Relaxed structures: Mg10TlGa

Biaxial strain was applied to Mg10TlGa in the (001) plane. Positive strain is tensile. Indices refer to the conventional cell of the ordered crystal (C2). The atoms and the rest of the lattice relaxed, so that the only stress is the imposed one.

Mg10TlGa (C2), relaxed in PBE (VASP):
{"group": "C2", "cell": {"a": 10.803, "b": 5.512, "c": 9.547, "beta": 108.51}, "sites": [["Ga", "2a", 0, 0.9992, 0], ["Mg", "4c", 0.0006, 0.0033, 0.6756], ["Mg", "4c", 0.0018, 0.5, 0.8392], ["Mg", "4c", 0.244, 0.834, 0.2436], ["Mg", "4c", 0.2485, 0.3255, 0.0805], ["Mg", "4c", 0.249, 0.8375, 0.5834], ["Tl", "2b", 0, 0.5002, 0.5]]}

Mg10TlGa (C2), relaxed in LAK (VASP):
{"group": "C2", "cell": {"a": 10.744, "b": 5.472, "c": 9.463, "beta": 108.26}, "sites": [["Ga", "2a", 0, 0.9975, 0], ["Mg", "4c", 0.0002, 0.0039, 0.6762], ["Mg", "4c", 0.0023, 0.4997, 0.8399], ["Mg", "4c", 0.2437, 0.8339, 0.2432], ["Mg", "4c", 0.2486, 0.3253, 0.0804], ["Mg", "4c", 0.2489, 0.8383, 0.5836], ["Tl", "2b", 0, 0.5002, 0.5]]}

Mg10TlGa (C2), -1.5% biaxial strain in the (001) plane, relaxed in PBE (VASP):
{"group": "C2", "cell": {"a": 10.641, "b": 5.429, "c": 9.658, "beta": 107.87}, "sites": [["Ga", "2a", 0, 0.9988, 0], ["Mg", "4c", 0.0002, 0.9989, 0.6733], ["Mg", "4c", 0.0013, 0.4952, 0.841], ["Mg", "4c", 0.2447, 0.8381, 0.2435], ["Mg", "4c", 0.249, 0.8294, 0.9195], ["Mg", "4c", 0.2499, 0.3397, 0.4159], ["Tl", "2b", 0, 0.4985, 0.5]]}

Mg10TlGa (C2), -1.5% biaxial strain in the (001) plane, relaxed in LAK (VASP):
{"group": "C2", "cell": {"a": 10.586, "b": 5.39, "c": 9.549, "beta": 107.6}, "sites": [["Ga", "2a", 0, 0.9978, 0], ["Mg", "4c", 0.0001, 0.9998, 0.3257], ["Mg", "4c", 0.0018, 0.4954, 0.8415], ["Mg", "4c", 0.2443, 0.8377, 0.2431], ["Mg", "4c", 0.2492, 0.8288, 0.9195], ["Mg", "4c", 0.2499, 0.84, 0.5842], ["Tl", "2b", 0, 0.4987, 0.5]]}

Mg10TlGa (C2), -3% biaxial strain in the (001) plane, relaxed in PBE (VASP):
{"group": "C2", "cell": {"a": 10.479, "b": 5.346, "c": 9.855, "beta": 107.32}, "sites": [["Ga", "2a", 0, 0.998, 0], ["Mg", "4c", 0.0001, 0.4891, 0.843], ["Mg", "4c", 0.0002, 0.9929, 0.3288], ["Mg", "4c", 0.2456, 0.8433, 0.2431], ["Mg", "4c", 0.2459, 0.8346, 0.9194], ["Mg", "4c", 0.2486, 0.3438, 0.4147], ["Tl", "2b", 0, 0.4944, 0.5]]}

Mg10TlGa (C2), -3% biaxial strain in the (001) plane, relaxed in LAK (VASP):
{"group": "C2", "cell": {"a": 10.425, "b": 5.308, "c": 9.672, "beta": 107.02}, "sites": [["Ga", "2a", 0, 0.9933, 0], ["Mg", "4c", 0.0002, 0.9952, 0.3275], ["Mg", "4c", 0.001, 0.4898, 0.8434], ["Mg", "4c", 0.245, 0.8428, 0.2429], ["Mg", "4c", 0.247, 0.833, 0.9196], ["Mg", "4c", 0.2491, 0.3441, 0.4149], ["Tl", "2b", 0, 0.4964, 0.5]]}

Mg10TlGa (C2), -4.5% biaxial strain in the (001) plane, relaxed in PBE (VASP):
{"group": "C2", "cell": {"a": 10.317, "b": 5.263, "c": 10.057, "beta": 106.67}, "sites": [["Ga", "2a", 0, 0.9965, 0], ["Mg", "4c", 0.0007, 0.9867, 0.3297], ["Mg", "4c", 0.0011, 0.4834, 0.1558], ["Mg", "4c", 0.2431, 0.8393, 0.9194], ["Mg", "4c", 0.2467, 0.8485, 0.2424], ["Mg", "4c", 0.2475, 0.3488, 0.4134], ["Tl", "2b", 0, 0.4902, 0.5]]}

Mg10TlGa (C2), -4.5% biaxial strain in the (001) plane, relaxed in LAK (VASP):
{"group": "C2", "cell": {"a": 10.264, "b": 5.226, "c": 9.912, "beta": 106.37}, "sites": [["Ga", "2a", 0, 0.9988, 0], ["Mg", "4c", 0.0003, 0.4841, 0.155], ["Mg", "4c", 0.0006, 0.9873, 0.3286], ["Mg", "4c", 0.2438, 0.8383, 0.9192], ["Mg", "4c", 0.2462, 0.8476, 0.2419], ["Mg", "4c", 0.2477, 0.3481, 0.413], ["Tl", "2b", 0, 0.4903, 0.5]]}

Mg10TlGa (C2), -4.5% biaxial strain in the (001) plane, other dimensions held, relaxed in PBE (VASP):
{"group": "C2", "cell": {"a": 10.317, "b": 5.263, "c": 9.505, "beta": 107.73}, "sites": [["Ga", "2a", 0, 0.9984, 0], ["Mg", "4c", 0.0001, 0.9959, 0.6722], ["Mg", "4c", 0.0005, 0.4925, 0.8414], ["Mg", "4c", 0.2453, 0.841, 0.2437], ["Mg", "4c", 0.2477, 0.832, 0.9196], ["Mg", "4c", 0.2495, 0.3414, 0.4156], ["Tl", "2b", 0, 0.496, 0.5]]}

Mg10TlGa (C2), -4.5% biaxial strain in the (001) plane, other dimensions held, relaxed in LAK (VASP):
{"group": "C2", "cell": {"a": 10.263, "b": 5.226, "c": 9.42, "beta": 107.49}, "sites": [["Ga", "2a", 0, 0.9995, 0], ["Mg", "4c", 0, 0.9955, 0.3273], ["Mg", "4c", 0.0008, 0.4926, 0.8418], ["Mg", "4c", 0.2452, 0.8411, 0.2434], ["Mg", "4c", 0.2478, 0.832, 0.9197], ["Mg", "4c", 0.2496, 0.3415, 0.4156], ["Tl", "2b", 0, 0.495, 0.5]]}
